Relaxed structures: NbW2Mo2

Films of NbW2Mo2 with (010) faces were cut to different thicknesses. Each has the bulk's composition, and bare surfaces. Indices refer to the conventional cell of the ordered crystal (Cm). The in-plane lattice was held at the bulk's, and all atoms relaxed.

The (010) surface of NbW2Mo2 (Cm), 4.5 Å film, relaxed in PBE (Quantum ESPRESSO):
10
Lattice="13.0611 -0.0005 0 -0.1974 2.7597 0 0 0 15.2622" pbc="T T F"
Nb 8.927 2.514 6.408
Mo 11.76 0.817 6.572
W 6.349 1.398 6.594
W 3.895 0.239 6.71
Mo 1.228 1.929 6.704
Mo 7.857 0.549 8.558
W 10.327 1.619 8.552
W 12.978 0.018 8.668
Mo 5.131 2.198 8.69
Nb 2.495 1.134 8.854

The (010) surface of NbW2Mo2 (Cm), 6.8 Å film, relaxed in PBE (Quantum ESPRESSO):
15
Lattice="13.0611 -0.0005 0 -0.1974 2.7597 0 0 0 17.5244" pbc="T T F"
Nb 8.933 2.529 6.486
W 3.94 0.251 6.569
Mo 11.712 0.834 6.618
W 6.395 1.39 6.596
Mo 1.178 1.895 6.584
Mo 7.791 0.573 8.762
Nb 2.532 1.102 8.762
W 10.343 1.642 8.762
Mo 5.068 2.213 8.762
W 12.858 2.747 8.762
Mo 11.712 0.834 10.907
W 6.395 1.39 10.929
Mo 1.178 1.895 10.94
W 3.94 0.251 10.956
Nb 8.933 2.529 11.038

The (010) surface of NbW2Mo2 (Cm), 9.0 Å film, relaxed in PBE (Quantum ESPRESSO):
20
Lattice="13.0611 -0.0005 0 -0.1974 2.7597 0 0 0 19.7867" pbc="T T F"
Nb 8.935 2.515 6.476
W 3.921 0.256 6.608
Mo 11.74 0.84 6.607
W 6.372 1.378 6.601
Mo 1.19 1.908 6.614
Mo 7.784 0.555 8.722
W 10.349 1.647 8.712
Nb 2.532 1.114 8.8
Mo 5.071 2.208 8.785
W 12.857 2.756 8.772
Mo 11.7 0.827 11.002
W 6.426 1.376 11.014
Nb 8.964 2.494 10.987
W 3.917 0.267 11.074
Mo 1.154 1.935 11.065
Mo 7.819 0.528 13.173
W 10.353 1.635 13.179
Mo 5.111 2.22 13.179
W 12.804 2.757 13.186
Nb 2.503 1.136 13.311
